Computed properties of Sr2SbAs5 (Cm)

This crystal was modelled from BaP3 (C2/m) by replacing Ba by Sr, then replacing P by Sb, then replacing 83.3% of the Sb by As in an ordered pattern.

How was it computed?
The geometry is from r2SCAN (our DFT code, 500 eV cutoff) under symmetry constraints. Single-point runs followed with the hybrid HSE06 (VASP). Values from PBEsol (our DFT code) follow a separate relaxation.

Computing times, on virtual CPUs of a shared AMD EPYC server
Method | k-points | One run
r2SCAN (our DFT code) | 6×6×8 | 3.9 min on 1 CPU
PBEsol (our DFT code) | 6×6×8 | 2.8 min on 1 CPU
r2SCAN+D3(BJ) (our DFT code) | 6×6×8 | 97 s on 1 CPU
HSE06 (VASP) | 6×6×8 | not given
HISS (our DFT code) | 6×6×8 | 1.7 min on 8 CPUs
One run is the wall time to compute the 8-atom cell from scratch, at fixed geometry with those k-points, plus any analysis of its bands, orbitals and charges, which differs between methods. HSE06 (VASP) takes its exact exchange from every second k-point along each axis.

Spin-orbit coupling is left out of the properties listed below, though the crystal holds Sb.

What does the calculation predict?
Band gap (eV): r2SCAN gives 0.44, HSE06 gives 0.74, PBEsol gives 0.00
Formation energy (eV/atom): r2SCAN gives −0.674, PBEsol gives −0.534
Volume per atom (Å³): r2SCAN gives 27.31, PBEsol gives 26.07
Bulk modulus (GPa): PBEsol gives 42
Harmonic-mean electron mass (m_e): r2SCAN gives 0.302
Shear modulus (GPa): PBEsol gives 20

In r2SCAN the gap is indirect; the valence edge is mainly As p; the conduction edge is mainly As p and Sb p. VdW-DF2 in the program VASP disagrees on the volume per atom, giving 30.26 Å³. The hybrid HISS in our DFT code disagrees on the band gap, giving 1.04 eV.

What is known of its stability?
At 0 K, r2SCAN finds no imaginary vibration at the zone centre, though the machine-learned potential SevenNet-l3i5 finds a vibration that is very soft or unstable. Its r2SCAN energy of mixing from SrSb3 and SrAs3 in the C2/m structure is +5 meV/atom.

Where are the atoms?
Monoclinic, Cm (No. 8), with a = 12.159 Å, b = 8.025 Å, c = 4.866 Å, β = 113.0°
Sb 2a (0.6096, 0, 0.031)
As 2a (0.3873, 0, 0.988), 4b (0.3995, 0.251, 0.280), 4b (0.0929, 0.237, 0.703)
Sr 2a (0.8353, 0, 0.711), 2a (0.1830, 0, 0.306)